Computed properties of DyPtSi3 (I4mm)

DyPtSi3 was derived from DyIrSi3 (I4mm) by replacing Ir by Pt.

How was it computed?
PBEsol: plane-wave DFT (our DFT code), gave the structure
HSE06: hybrid DFT (our DFT code), at the PBEsol geometry
LDA+U: plane-wave DFT (VASP; U = 6 eV on Dy f), at the PBEsol geometry

Computing times, on virtual CPUs of a shared AMD EPYC server
Method | k-points | One run
PBEsol (our DFT code) | 9×9×9 | 2.3 min on 1 CPU
LDA+U (VASP) | 9×9×9 | not given
r2SCAN (VASP) | 9×9×9 | not given
HSE06 (our DFT code) | 7×7×7 | 6.2 min on 6 CPUs
HSE12s (our DFT code) | 7×7×7 | 3.9 min on 6 CPUs
One run is the wall time to compute the 5-atom cell from scratch, at fixed geometry with those k-points, plus any analysis of its bands, orbitals and charges, which differs between methods.

PBEsol: Without U the 4f levels lie too near the Fermi level. HSE06: An open 4f shell can settle in one of several states, which need not be the lowest. LDA+U: An open 4f shell can settle in one of several states. HSE06 tends to make a metal's bands too wide and its moments too large, so a GGA is often nearer to measurement. The density of states is a broadened average over interpolated bands, and can be 20% or more from the value at the Fermi level itself. The spins were started parallel, and another order may lie lower.

Where are the atoms?
data_DyPtSi3
_symmetry_space_group_name_H-M 'I4mm'
_symmetry_Int_Tables_number 107
_cell_length_a 4.208
_cell_length_b 4.208
_cell_length_c 9.642
_cell_angle_alpha 90
_cell_angle_beta 90
_cell_angle_gamma 90
loop_
_atom_site_label
_atom_site_fract_x
_atom_site_fract_y
_atom_site_fract_z
Si1 0 0 0.4088
Si2 0 0.5 0.2698
Dy1 0 0 0.0037
Pt1 0 0 0.6523

What does the calculation predict?
Formation energy (eV/atom): PBEsol gives −0.845
Spin moment per atom (μB): PBEsol gives 0.92, HSE06 gives 1.00, LDA+U gives 0.87
Volume per atom (Å³): PBEsol gives 17.08
Density of states at E_F (states/eV per atom): PBEsol gives 1.57, HSE06 gives 0.24, LDA+U gives 1.13

It has no band gap in PBEsol, and the states at the Fermi level are mainly Dy f. It has none in HSE06 or HSE12s either. All-electron PBEsol in the program FLEUR disagrees on the density of states at E_F, giving 3.44 states/eV per atom.

What is known of its stability?
At 0 K, the machine-learned potential MACE-MPA-0 finds no imaginary vibration in a supercell of 40 atoms.